Relaxed structures: Y15LuAs2P6Te8

A second Lu atom was put on Y sites at different distances from the first, in Lu-doped Y8AsP3Te4. All runs used one cell of 32 atoms, in which the atoms and the lattice relaxed.

Y15LuAs2P6Te8 (Cm), relaxed in r2SCAN:
{"group": "Cm", "cell": {"a": 14.325, "b": 8.271, "c": 14.886, "beta": 108.7}, "sites": [["As", "2a", 0.0002, 0.5, 0.4996], ["As", "2a", 0.4989, 0.5, 0.0017], ["Lu", "2a", 0.3648, 0.5, 0.1037], ["P", "2a", 0, 0, 0.5], ["P", "2a", 0.0002, 0.5, 0.0003], ["P", "4b", 0.2497, 0.2504, 0.4996], ["P", "4b", 0.2514, 0.2525, 0.0016], ["Te", "2a", 0.2498, 0, 0.7505], ["Te", "2a", 0.2501, 0.5, 0.7501], ["Te", "2a", 0.2501, 0, 0.2502], ["Te", "2a", 0.2519, 0.5, 0.2483], ["Te", "4b", 0.0003, 0.2494, 0.7505], ["Te", "4b", 0.4983, 0.2536, 0.2483], ["Y", "2a", 0.1317, 0.5, 0.8953], ["Y", "2a", 0.1317, 0, 0.395], ["Y", "2a", 0.1334, 0.5, 0.3921], ["Y", "2a", 0.1345, 0, 0.8955], ["Y", "2a", 0.3661, 0, 0.6062], ["Y", "2a", 0.3681, 0.5, 0.6048], ["Y", "2a", 0.3687, 0, 0.1055], ["Y", "4b", 0.1201, 0.2462, 0.6061], ["Y", "4b", 0.1202, 0.2542, 0.1068], ["Y", "4b", 0.3799, 0.2539, 0.3937], ["Y", "4b", 0.3801, 0.2459, 0.8941]]}

Y15LuAs2P6Te8 (Cm), relaxed in PBEsol:
{"group": "Cm", "cell": {"a": 14.125, "b": 8.155, "c": 14.704, "beta": 108.67}, "sites": [["As", "2a", 0.0009, 0, 0.9984], ["As", "2a", 0.4997, 0, 0.5004], ["Lu", "2a", 0.135, 0, 0.8958], ["P", "2a", 0.4999, 0, 0.9997], ["P", "2a", 0.5, 0.5, 0.5], ["P", "4b", 0.2487, 0.2478, 0.9984], ["P", "4b", 0.2503, 0.2495, 0.5004], ["Te", "2a", 0.2479, 0, 0.7515], ["Te", "2a", 0.2499, 0, 0.2499], ["Te", "2a", 0.2499, 0.5, 0.7499], ["Te", "2a", 0.2502, 0.5, 0.2495], ["Te", "4b", 0.0018, 0.2461, 0.7517], ["Te", "4b", 0.4997, 0.2506, 0.2496], ["Y", "2a", 0.1311, 0.5, 0.894], ["Y", "2a", 0.1317, 0, 0.3947], ["Y", "2a", 0.1337, 0.5, 0.3932], ["Y", "2a", 0.3657, 0.5, 0.105], ["Y", "2a", 0.3669, 0, 0.6087], ["Y", "2a", 0.3684, 0.5, 0.6054], ["Y", "2a", 0.3685, 0, 0.1052], ["Y", "4b", 0.1201, 0.254, 0.1065], ["Y", "4b", 0.1203, 0.2462, 0.6067], ["Y", "4b", 0.3796, 0.2456, 0.8927], ["Y", "4b", 0.3797, 0.2539, 0.3933]]}

Y7LuAsP3Te4 (Cm), close pair, relaxed in r2SCAN:
{"group": "Cm", "cell": {"a": 14.304, "b": 8.26, "c": 14.862, "beta": 108.71}, "sites": [["As", "2a", 0.0012, 0, 0.9987], ["As", "2a", 0.4998, 0, 0.5004], ["Lu", "2a", 0.1351, 0, 0.8966], ["Lu", "2a", 0.3675, 0, 0.1021], ["P", "2a", 0.0001, 0, 0.4996], ["P", "2a", 0.4986, 0, 0.0013], ["P", "4b", 0.25, 0.2492, 0.5], ["P", "4b", 0.2501, 0.2449, 0], ["Te", "2a", 0.2481, 0, 0.7518], ["Te", "2a", 0.2497, 0.5, 0.7503], ["Te", "2a", 0.2503, 0.5, 0.2498], ["Te", "2a", 0.2517, 0, 0.2481], ["Te", "4b", 0.0021, 0.247, 0.7522], ["Te", "4b", 0.4979, 0.247, 0.2478], ["Y", "2a", 0.1313, 0, 0.3936], ["Y", "2a", 0.1319, 0.5, 0.8963], ["Y", "2a", 0.1339, 0.5, 0.3937], ["Y", "2a", 0.3658, 0.5, 0.105], ["Y", "2a", 0.3665, 0, 0.6078], ["Y", "2a", 0.3683, 0.5, 0.6051], ["Y", "4b", 0.12, 0.254, 0.1065], ["Y", "4b", 0.1201, 0.246, 0.6061], ["Y", "4b", 0.3799, 0.2538, 0.3938], ["Y", "4b", 0.38, 0.246, 0.8935]]}

Y7LuAsP3Te4 (Cm), close pair, relaxed in PBEsol:
{"group": "Cm", "cell": {"a": 14.105, "b": 8.144, "c": 14.682, "beta": 108.67}, "sites": [["As", "2a", 0.0003, 0.5, 0.4996], ["As", "2a", 0.499, 0.5, 0.0014], ["Lu", "2a", 0.1324, 0.5, 0.8975], ["Lu", "2a", 0.3649, 0.5, 0.1039], ["P", "2a", 0.0011, 0.5, 0.9987], ["P", "2a", 0.4998, 0.5, 0.5004], ["P", "4b", 0.25, 0.2544, 0], ["P", "4b", 0.25, 0.251, 0.5], ["Te", "2a", 0.248, 0.5, 0.7518], ["Te", "2a", 0.2497, 0, 0.7503], ["Te", "2a", 0.2503, 0, 0.2497], ["Te", "2a", 0.2521, 0.5, 0.2483], ["Te", "4b", 0.0022, 0.2533, 0.7521], ["Te", "4b", 0.4978, 0.2533, 0.2479], ["Y", "2a", 0.1316, 0, 0.3945], ["Y", "2a", 0.1332, 0.5, 0.3914], ["Y", "2a", 0.1338, 0, 0.8944], ["Y", "2a", 0.3662, 0, 0.6068], ["Y", "2a", 0.3684, 0, 0.1043], ["Y", "2a", 0.3689, 0.5, 0.6072], ["Y", "4b", 0.1203, 0.2543, 0.1071], ["Y", "4b", 0.1203, 0.2461, 0.6067], ["Y", "4b", 0.3797, 0.2539, 0.3934], ["Y", "4b", 0.3798, 0.2463, 0.8929]]}

Y7LuAsP3Te4 (C2), middle pair, relaxed in r2SCAN:
{"group": "C2", "cell": {"a": 14.304, "b": 8.259, "c": 14.864, "beta": 108.72}, "sites": [["As", "4c", 0.2483, 0.2519, 0.2479], ["Lu", "4c", 0.1306, 0.5045, 0.1462], ["P", "4c", 0.0001, 0.9999, 0.2492], ["P", "4c", 0.0011, 0.5001, 0.2483], ["P", "4c", 0.2483, 0.748, 0.2479], ["Te", "2a", 0, 0.257, 0], ["Te", "2a", 0, 0.7426, 0], ["Te", "2b", 0, 0.2512, 0.5], ["Te", "2b", 0, 0.7489, 0.5], ["Te", "4c", 0.2482, 0.4999, 0.0019], ["Te", "4c", 0.2497, 0.5, 0.5003], ["Y", "4c", 0.1159, 0.2496, 0.3558], ["Y", "4c", 0.1163, 0.7503, 0.8568], ["Y", "4c", 0.1182, 0.7503, 0.3546], ["Y", "4c", 0.1185, 0.2496, 0.8556], ["Y", "4c", 0.129, 0.9959, 0.1415], ["Y", "4c", 0.1299, 0.004, 0.6441], ["Y", "4c", 0.1307, 0.496, 0.6457]]}

Y7LuAsP3Te4 (C2), middle pair, relaxed in PBEsol:
{"group": "C2", "cell": {"a": 14.105, "b": 8.144, "c": 14.683, "beta": 108.69}, "sites": [["As", "4c", 0.2484, 0.2515, 0.2479], ["Lu", "4c", 0.1305, 0.5046, 0.1458], ["P", "4c", 0.0001, 0, 0.2493], ["P", "4c", 0.0009, 0.5, 0.2484], ["P", "4c", 0.2484, 0.7483, 0.248], ["Te", "2a", 0, 0.2576, 0], ["Te", "2a", 0, 0.7421, 0], ["Te", "2b", 0, 0.2512, 0.5], ["Te", "2b", 0, 0.7489, 0.5], ["Te", "4c", 0.248, 0.4999, 0.0018], ["Te", "4c", 0.2497, 0.5, 0.5003], ["Y", "4c", 0.1162, 0.2497, 0.3564], ["Y", "4c", 0.1164, 0.7505, 0.8573], ["Y", "4c", 0.1184, 0.7503, 0.3551], ["Y", "4c", 0.1186, 0.2495, 0.856], ["Y", "4c", 0.1286, 0.9959, 0.1406], ["Y", "4c", 0.1298, 0.0039, 0.6435], ["Y", "4c", 0.1305, 0.4961, 0.6451]]}

Y7LuAsP3Te4 (C2/m), far pair, relaxed in r2SCAN:
{"group": "C2/m", "cell": {"a": 14.304, "b": 8.259, "c": 14.863, "beta": 108.7}, "sites": [["As", "2a", 0, 0, 0], ["As", "2d", 0, 0.5, 0.5], ["Lu", "4i", 0.1357, 0, 0.898], ["P", "2b", 0, 0.5, 0], ["P", "2c", 0, 0, 0.5], ["P", "4e", 0.25, 0.25, 0], ["P", "4f", 0.25, 0.25, 0.5], ["Te", "4i", 0.2478, 0, 0.7522], ["Te", "4i", 0.25, 0.5, 0.75], ["Te", "8j", 0.0021, 0.2458, 0.7522], ["Y", "4i", 0.1312, 0.5, 0.8947], ["Y", "4i", 0.1319, 0, 0.3951], ["Y", "4i", 0.1334, 0.5, 0.3921], ["Y", "8j", 0.12, 0.2544, 0.1065], ["Y", "8j", 0.1201, 0.2463, 0.6062]]}

Y7LuAsP3Te4 (C2/m), far pair, relaxed in PBEsol:
{"group": "C2/m", "cell": {"a": 14.105, "b": 8.144, "c": 14.683, "beta": 108.67}, "sites": [["As", "2b", 0, 0.5, 0], ["As", "2c", 0, 0, 0.5], ["Lu", "4i", 0.1355, 0, 0.3975], ["P", "2a", 0, 0, 0], ["P", "2d", 0, 0.5, 0.5], ["P", "4e", 0.25, 0.25, 0], ["P", "4f", 0.25, 0.25, 0.5], ["Te", "4i", 0.2476, 0, 0.252], ["Te", "4i", 0.25, 0, 0.75], ["Te", "8j", 0.0021, 0.2455, 0.2521], ["Y", "4i", 0.1311, 0.5, 0.3942], ["Y", "4i", 0.1318, 0, 0.8947], ["Y", "4i", 0.1331, 0.5, 0.8913], ["Y", "8j", 0.1202, 0.2544, 0.6071], ["Y", "8j", 0.1203, 0.2463, 0.1067]]}
